Relaxed structures: CdMnS2

In CdMnS2, every Cd atom was replaced by Mg, Ca, Zn or Hg. Each began in the structure of CdMnS2, and the atoms and the lattice relaxed within its symmetry.

HgMnS2 (R3m), spin-polarized, not the ground state, relaxed in PBEsol (VASP):
{"group": "R3m", "cell": {"a": 4.046, "c": 19.587}, "sites": [["Hg", "3a", 0, 0, 0.0023], ["Mn", "3a", 0, 0, 0.4981], ["S", "3a", 0, 0, 0.1314], ["S", "3a", 0, 0, 0.6182]]}

ZnMnS2 (R3m), held on the lattice of CdMnS2, spin-polarized, relaxed in PBEsol (VASP):
{"group": "R3m", "cell": {"a": 4.029, "c": 19.549}, "sites": [["Mn", "3a", 0, 0, 0.4998], ["S", "3a", 0, 0, 0.3736], ["S", "3a", 0, 0, 0.8769], ["Zn", "3a", 0, 0, 0.9998]]}
